TiReCo4 (F-43m)

TiReCo4 was built from TiMnCo4 (F-43m) by replacing Mn by Re.

The geometry is from r2SCAN (VASP, 500 eV cutoff) under symmetry constraints. Values from PBEsol (VASP) and the machine-learned potential MACE-MPA-0 follow a separate relaxation.

Computing times, on virtual CPUs of a shared Intel Xeon server
Method | k-points | One run
r2SCAN (VASP) | 9×9×9 | not given
r2SCAN (GPAW) | 9×9×9 | 2.2 min on 8 CPUs
PBEsol (VASP) | 9×9×9 | not given
TPSS (VASP) | 9×9×9 | not given
MACE-MPA-0 | n/a | under 1 s on 1 CPU
PBEsol+DMFT (w2dynamics) | 16×16×16 | not given
One run is the wall time to compute the 6-atom cell from scratch, at fixed geometry with those k-points, plus any analysis of its bands, orbitals and charges, which differs between methods. DMFT's k-points and times are for primitive cells, which can have fewer atoms, and one run covers its bands and all the iterations of its loop.

A machine-learned potential finds that this structure, once disturbed, distorts and gains at least 6 meV per atom. r2SCAN tends to overstate a metal's moments. Bulk TiReCo4 was computed with parallel spins. At its relaxed geometry under PBEsol, one antiparallel start ends within 15 meV per magnetic atom, so the true order is left open. That test may not hold for r2SCAN, which finds much larger moments.

The crystal is cubic (F-43m). Its primitive cell in fractional coordinates:
a, b, c = 4.691, 4.691, 4.691 Å; α, β, γ = 60°, 60°, 60°
Ti 0 0 0
Re 0.75 0.75 0.75
Co 0.3746 0.8763 0.3746
Co 0.3746 0.3746 0.8763
Co 0.3746 0.3746 0.3746
Co 0.8763 0.3746 0.3746

At 0 K, MACE-MPA-0 finds no imaginary vibration in a supercell of 48 atoms.

Property | Method and value
Formation energy (eV/atom) | r2SCAN gives −0.101, PBEsol gives −0.124, MACE-MPA-0 gives −0.093
Spin moment per atom (μB) | r2SCAN gives 1.20, PBEsol gives 0.33
Volume per atom (Å³) | r2SCAN gives 12.16, PBEsol gives 11.46, MACE-MPA-0 gives 12.06
Bulk modulus (GPa) | MACE-MPA-0 gives 218

It has no band gap in r2SCAN, and the states at the Fermi level are mainly Co d. r2SCAN-L in the program VASP has no result, as it failed a test of convergence. Dynamical mean-field theory (PBEsol+DMFT in w2dynamics; U = 7.3 eV and J = 0.88 eV on Co d; U = 3.7 eV and J = 0.57 eV on Ti d) describes the paramagnet at 600 K. Such results depend on U and J. The paramagnet is a Fermi liquid. It has a mass enhancement of 1.5 and no large unscreened d moment.